Crystal record: Hf3Sn2SSe9 (P3m1)

This crystal was built from Hf3Zr2SSe9 (P3m1; itself made from HfSe2 by substitution) by replacing Zr by Sn.

We optimised the atoms and lattice with plane-wave r2SCAN+rVV10 in our DFT code, keeping the symmetry. We then ran the hybrid HSE06 (our DFT code) on the result. For comparison we relaxed it with rVV10 (our DFT code).

Computing times, on virtual CPUs of a shared AMD EPYC server
Method | k-points | One run
r2SCAN+rVV10 (our DFT code) | 10×10×1 | 84 s on 2 CPUs
rVV10 (our DFT code) | 10×10×1 | 77 s on 1 CPU
r2SCAN+rVV10+SOC (our DFT code) | 10×10×1 | 60 s on 6 CPUs
HSE06 (our DFT code) | 6×6×1 | 81 s on 4 CPUs
One run is the wall time to compute the 15-atom cell from scratch, at fixed geometry with those k-points, plus any analysis of its bands, orbitals and charges, which differs between methods.

The formation energy's elemental references include the S8 molecule.

The crystal is trigonal (P3m1). Its primitive cell in POSCAR format:
Hf3Sn2SSe9
1.0
3.7671 0 0
-1.8836 3.2624 0
0 0 31.0291
S Se Sn Hf
1 9 2 3
Direct
0.3333 0.6667 0.0472
0.6667 0.3333 0.1468
0.6667 0.3333 0.3498
0.3333 0.6667 0.2496
0.6667 0.3333 0.5495
0.3333 0.6667 0.4499
0.6667 0.3333 0.7498
0.3333 0.6667 0.6496
0.6667 0.3333 0.9529
0.3333 0.6667 0.8526
0 0 0.1982
0 0 0.8012
0 0 0.0036
0 0 0.3999
0 0 0.5995

At 0 K, r2SCAN+rVV10 finds no imaginary vibration at the zone centre.

Property | r2SCAN+rVV10 | HSE06 | rVV10
Band gap (eV) | 0.68 | 1.06 | 0.36
Formation energy (eV/atom) | −1.134 | n/a | −0.920
Volume per atom (Å³) | 25.42 | n/a | 26.10
Bulk modulus (GPa) | n/a | n/a | 35
Harmonic-mean electron mass (m_e) | 0.427 | n/a | 0.437
Harmonic-mean hole mass (m_e) | 0.30 | n/a | 0.67

In r2SCAN+rVV10 the gap is indirect; the valence edge is mainly Se p; the conduction edge is mainly Se p, Hf d and Sn s. VdW-DF2 in the program VASP disagrees on the volume per atom, giving 28.55 Å³.